Relaxed structures: Cs2CdPb

The amount of K in Cs2CdPb was varied, by putting it in place of one Cs atom in cells of 32, 16 and 8 atoms. In each cell the atoms and the lattice relaxed.

Cs2CdPb (Cmcm), relaxed in AM05 (VASP):
{"group": "Cmcm", "cell": {"a": 12.159, "b": 8.826, "c": 7.131}, "sites": [["Cd", "4a", 0, 0, 0], ["Cs", "8g", 0.1692, 0.3463, 0.25], ["Pb", "4c", 0, 0.2518, 0.75]]}

Cs2CdPb (Cmcm), relaxed in LDA (CP2K):
{"group": "Cmcm", "cell": {"a": 11.693, "b": 8.514, "c": 6.839}, "sites": [["Cd", "4a", 0, 0, 0], ["Cs", "8g", 0.1693, 0.3468, 0.25], ["Pb", "4c", 0, 0.2576, 0.75]]}

K substituting for Cs in Cs2CdPb (Cmcm), 6.25% K, relaxed in HSE06 (our DFT code):
32
Lattice="0.0674 8.9859 7.1251 -0.0674 -8.9859 7.1251 12.1527 0.0916 0" pbc="T T T"
Pb 11.896 -2.097 1.781
K 8.074 -1.351 1.781
Cs 3.964 -1.26 1.781
Cd 12.102 0.114 3.576
Cd 6.173 4.545 3.622
Cs 2.017 -3.134 5.334
Cs 10.065 -3.097 5.329
Pb 6.044 -2.211 5.265
Cs 8.219 1.326 5.292
Cs 4.117 1.396 5.352
Pb 0.087 2.245 5.358
Cs 2.085 5.852 5.354
Cs 10.132 5.889 5.359
Pb 6.112 6.775 5.423
Cd 12.035 -8.872 7.112
Cd 6.106 -4.441 7.065
Cd 0.018 0.006 7.128
Cd 6.137 4.527 7.181
Pb 6.037 -6.635 8.906
Cs 1.998 -5.803 8.906
Cs 10.055 -5.751 8.906
Pb 12.111 -2.136 8.906
Cs 3.993 -1.309 8.906
Cs 8.087 -1.294 8.906
Pb 6.08 2.252 8.906
Cs 2.05 3.185 8.906
Cs 10.071 3.245 8.906
Cd 6.137 4.527 10.632
Cd 0.018 0.006 10.684
Cs 8.219 1.326 12.521
Cs 4.117 1.396 12.46
Pb 0.087 2.245 12.455

K substituting for Cs in Cs2CdPb (Cmcm), 6.25% K, relaxed in PBEsol (our DFT code):
32
Lattice="0.0525 8.8101 6.8966 -0.0525 -8.8101 6.8966 11.8569 0.0719 0" pbc="T T T"
Pb 11.592 -2.126 1.724
K 7.853 -1.352 1.724
Cs 3.828 -1.213 1.724
Cd 11.816 0.089 3.468
Cd 6.029 4.447 3.52
Pb 5.869 -2.12 5.09
Cs 8.032 1.291 5.128
Pb 0.041 -6.557 5.153
Cs 1.956 -3.063 5.162
Cs 9.797 -3.063 5.171
Cs 4.019 1.372 5.187
Pb 0.093 2.253 5.192
Cs 2.009 5.747 5.183
Cs 9.85 5.747 5.173
Pb 5.921 6.691 5.255
Cd 5.977 -4.363 6.825
Cd 0.023 0.004 6.906
Cd 5.981 4.435 6.961
Pb 5.91 -6.557 8.621
Cs 1.981 -5.692 8.621
Cs 9.839 -5.682 8.621
Pb 11.809 -2.172 8.621
Cs 3.899 -1.317 8.621
Cs 7.896 -1.281 8.621
Pb 5.95 2.143 8.621
Cs 2.027 3.148 8.621
Cs 9.841 3.15 8.621
Cd 0.023 0.004 10.336
Cd 5.981 4.435 10.281
Cs 8.032 1.291 12.113
Cs 4.019 1.372 12.054
Cd 11.816 0.089 13.773

K substituting for Cs in Cs2CdPb (Cmcm), 6.25% K, relaxed in r2SCAN (our DFT code):
32
Lattice="0.0852 8.9085 7.0589 -0.0852 -8.9085 7.0589 12.0812 0.1153 0" pbc="T T T"
Pb 11.785 -2.058 1.765
K 7.964 -1.333 1.765
Cs 3.899 -1.222 1.765
Cd 12.033 0.139 3.547
Cd 6.158 4.514 3.604
Pb 5.999 -2.169 5.203
Cs 1.986 -3.09 5.28
Cs 10.005 -3.048 5.29
Cs 8.184 1.328 5.251
Cs 4.12 1.404 5.306
Pb 0.109 2.24 5.311
Cs 2.071 5.818 5.308
Cs 10.09 5.861 5.298
Pb 6.084 6.74 5.386
Cd 11.948 -8.77 7.041
Cd 6.073 -4.394 6.985
Cd 0.023 0.009 7.066
Cd 6.111 4.498 7.127
Pb 5.995 -6.571 8.824
Cs 1.968 -5.749 8.824
Cs 9.997 -5.704 8.824
Pb 12.027 -2.105 8.824
Cs 3.974 -1.314 8.824
Cs 8.018 -1.283 8.824
Pb 6.057 2.22 8.824
Cs 2.043 3.171 8.824
Cs 10.031 3.233 8.824
Cd 6.111 4.498 10.52
Cd 0.023 0.009 10.581
Cs 4.12 1.404 12.342
Pb 0.109 2.24 12.336
Cs 8.184 1.328 12.396

K substituting for Cs in Cs2CdPb (Cmcm), 6.25% K, relaxed in LDA (CP2K):
32
Lattice="0.0626 8.5941 6.7677 -0.0626 -8.5941 6.7677 11.5999 0.0852 0" pbc="T T T"
Pb 11.332 -2.061 1.692
K 7.667 -1.292 1.692
Cs 3.74 -1.178 1.692
Pb 5.843 2.186 1.692
Cd 11.563 0.106 3.411
Cd 5.908 4.339 3.459
Pb 0.034 -6.379 5.048
Pb 5.737 -2.049 4.992
Cs 7.866 1.273 5.04
Cs 1.91 -2.971 5.062
Cs 9.578 -2.967 5.073
Cs 3.935 1.358 5.089
Pb 0.096 2.216 5.103
Cs 1.973 5.624 5.09
Cs 9.641 5.627 5.079
Pb 5.8 6.545 5.16
Cd 5.846 -4.255 6.693
Cd 0.025 0.004 6.783
Cd 5.859 4.332 6.838
Cs 1.932 -5.568 8.46
Cs 9.62 -5.547 8.46
Pb 11.546 -2.125 8.46
Cs 3.808 -1.295 8.46
Cs 7.717 -1.269 8.46
Pb 5.821 2.074 8.46
Cs 1.989 3.079 8.46
Cs 9.627 3.081 8.46
Cd 0.025 0.004 10.137
Cd 5.859 4.332 10.081
Cs 3.935 1.358 11.83
Cs 7.866 1.273 11.879
Cd 11.563 0.106 13.508

K substituting for Cs in Cs2CdPb (Cmcm), 12.5% K, relaxed in HSE06 (our DFT code):
16
Lattice="-0.1152 -8.9282 0 -6.0032 4.3853 -7.1017 6.1184 4.5429 -7.1017" pbc="T T T"
Pb -0.117 6.787 -12.428
Cd 0.014 0.032 -10.586
Cs -2.036 -3.138 -8.894
Cs -3.932 1.229 -8.924
Cs 4.082 1.405 -8.861
Cs 2.072 -3.156 -8.83
Pb 0.075 2.252 -8.78
Cd 0.053 -0.021 -7.051
Pb -0.053 -2.307 -5.326
Cs -4.076 -1.366 -5.326
Cs 3.938 -1.29 -5.326
Cs -2.074 3.131 -5.326
K 2.028 3.109 -5.326
Cd 0.053 -0.021 -3.601
Pb -0.041 -6.676 -1.872
Cd 0.014 0.032 -0.066

K substituting for Cs in Cs2CdPb (Cmcm), 12.5% K, relaxed in PBEsol (our DFT code):
16
Lattice="-0.1272 -8.6999 0 -5.8594 4.2633 -6.9131 5.9866 4.4366 -6.9131" pbc="T T T"
Pb -0.106 6.559 -12.098
Cd 0.028 0.026 -10.295
Cs -3.828 1.209 -8.676
Cs 2.032 -3.054 -8.607
Cs -1.994 -3.038 -8.649
Cs 3.993 1.399 -8.634
Pb 0.075 2.254 -8.544
Cd 0.058 -0.02 -6.858
Pb -0.061 -2.311 -5.185
Cs -3.988 -1.356 -5.185
Cs 3.844 -1.265 -5.185
Cs -2.055 3.026 -5.185
K 1.968 3.01 -5.185
Cd 0.058 -0.02 -3.512
Pb -0.053 -6.446 -1.826
Cd 0.028 0.026 -0.074

K substituting for Cs in Cs2CdPb (Cmcm), 12.5% K, relaxed in r2SCAN (our DFT code):
16
Lattice="-0.1733 -8.8355 0 -5.9422 4.2999 -7.0442 6.1155 4.5356 -7.0442" pbc="T T T"
Pb -0.103 6.721 -12.327
Cd 0.027 0.031 -10.485
Cs -2.011 -3.1 -8.819
Cs 2.059 -3.106 -8.768
Cs -3.883 1.194 -8.842
Cs 4.104 1.436 -8.792
Pb 0.111 2.24 -8.694
Cd 0.057 -0.026 -6.981
Pb -0.078 -2.31 -5.283
Cs -4.099 -1.397 -5.283
Cs 3.899 -1.261 -5.283
Cs -2.081 3.089 -5.283
K 1.977 3.077 -5.283
Cd 0.057 -0.026 -3.585
Pb -0.063 -6.595 -1.872
Cd 0.027 0.031 -0.082

K substituting for Cs in Cs2CdPb (Cmcm), 12.5% K, relaxed in LDA (CP2K):
16
Lattice="-0.1591 -8.4938 0 -5.7121 4.1387 -6.7749 5.8712 4.3551 -6.7749" pbc="T T T"
Pb -0.085 6.394 -11.856
Cd 0.035 0.024 -10.085
Cs -1.956 -2.954 -8.475
Cs -3.727 1.167 -8.495
Cs 3.915 1.401 -8.462
Cs 1.985 -2.972 -8.442
Pb 0.086 2.213 -8.368
Cd 0.059 -0.022 -6.714
Pb -0.072 -2.278 -5.081
Cs -3.918 -1.36 -5.081
Cs 3.743 -1.225 -5.081
Cs -2.008 2.944 -5.081
K 1.922 2.946 -5.081
Cd 0.059 -0.022 -3.448
Pb -0.073 -6.281 -1.794
Cd 0.035 0.024 -0.077

K substituting for Cs in Cs2CdPb (Cmcm), 25% K, relaxed in HSE06 (our DFT code):
8
Lattice="0 0 6.9941 5.8977 -4.3248 0 6.1157 4.6205 0" pbc="T T T"
Cs 3.846 -1.212 1.749
K 7.919 -1.178 1.749
Pb 5.858 2.398 1.749
Cd 0.058 0.013 3.511
Pb 6.029 -2.04 5.246
Cs 8.177 1.433 5.246
Cs 4.094 1.46 5.246
Cd 0.058 0.013 6.981

K substituting for Cs in Cs2CdPb (Cmcm), 25% K, relaxed in PBEsol (our DFT code):
8
Lattice="0 0 6.7986 5.7545 -4.2121 0 5.9917 4.5338 0" pbc="T T T"
Cs 3.738 -1.182 1.7
K 7.72 -1.144 1.7
Pb 5.733 2.305 1.7
Cd 0.073 0.008 3.415
Pb 5.884 -1.924 5.099
Cs 8.012 1.438 5.099
Cs 4.007 1.455 5.099
Cd 0.073 0.008 6.783

K substituting for Cs in Cs2CdPb (Cmcm), 25% K, relaxed in r2SCAN (our DFT code):
8
Lattice="0 0 6.9226 5.8244 -4.2183 0 6.1403 4.644 0" pbc="T T T"
Cs 3.779 -1.155 1.731
K 7.796 -1.083 1.731
Pb 5.825 2.436 1.731
Cd 0.075 0.007 3.48
Pb 6.014 -1.944 5.192
Cs 4.136 1.507 5.192
Cs 8.193 1.503 5.192
Cd 0.075 0.007 6.904

K substituting for Cs in Cs2CdPb (Cmcm), 25% K, relaxed in AM05 (VASP):
8
Lattice="0 0 6.9473 5.8569 -4.2707 0 6.0704 4.5586 0" pbc="T T T"
Cs 3.806 -1.226 1.737
K 7.852 -1.2 1.737
Pb 5.815 2.342 1.737
Cd 0.069 0.014 3.487
Pb 5.979 -1.988 5.21
Cs 8.129 1.436 5.21
Cs 4.061 1.473 5.21
Cd 0.069 0.014 6.934

K substituting for Cs in Cs2CdPb (Cmcm), 25% K, relaxed in LDA (CP2K):
8
Lattice="0 0 6.6625 5.6009 -4.0717 0 5.8886 4.4602 0" pbc="T T T"
Cs 3.634 -1.132 1.666
K 7.515 -1.066 1.666
Pb 5.611 2.269 1.666
Cd 0.081 0.003 3.346
Pb 5.747 -1.828 4.997
Cs 7.863 1.445 4.997
Cs 3.936 1.47 4.997
Cd 0.081 0.003 6.647
